Relaxed structures: Zr

Shear strain was applied to pure Zr between [0001] and [1-100]. The strain is the decrease of the right angle between them, in hundredths of a radian. Only the atoms relaxed in the strained cells.

Zr (P63/mmc), +1.12% shear strain between [0001] and [1-100], relaxed in PBE (VASP):
{"group": "C2/m", "cell": {"a": 5.6, "b": 3.233, "c": 5.172, "beta": 90.64}, "sites": [["Zr", "4i", 0.1667, 0.5, 0.25]]}

Zr (P63/mmc), +1.12% shear strain between [0001] and [1-100], relaxed in PBEsol (SIESTA):
{"group": "C2/m", "cell": {"a": 5.524, "b": 3.189, "c": 5.124, "beta": 90.64}, "sites": [["Zr", "4i", 0.1668, 0.5, 0.25]]}

Zr (P63/mmc), +2.25% shear strain between [0001] and [1-100], relaxed in PBE (VASP):
{"group": "C2/m", "cell": {"a": 5.6, "b": 3.233, "c": 5.172, "beta": 91.29}, "sites": [["Zr", "4i", 0.1668, 0.5, 0.25]]}

Zr (P63/mmc), +2.25% shear strain between [0001] and [1-100], relaxed in PBEsol (SIESTA):
{"group": "C2/m", "cell": {"a": 5.524, "b": 3.189, "c": 5.125, "beta": 91.29}, "sites": [["Zr", "4i", 0.167, 0.5, 0.25]]}

Zr (P63/mmc), +3.38% shear strain between [0001] and [1-100], relaxed in PBE (VASP):
{"group": "C2/m", "cell": {"a": 5.601, "b": 3.233, "c": 5.173, "beta": 91.94}, "sites": [["Zr", "4i", 0.167, 0.5, 0.25]]}

Zr (P63/mmc), +3.38% shear strain between [0001] and [1-100], relaxed in PBEsol (Quantum ESPRESSO):
{"group": "C2/m", "cell": {"a": 5.515, "b": 3.183, "c": 5.119, "beta": 91.94}, "sites": [["Zr", "4i", 0.1673, 0.5, 0.25]]}
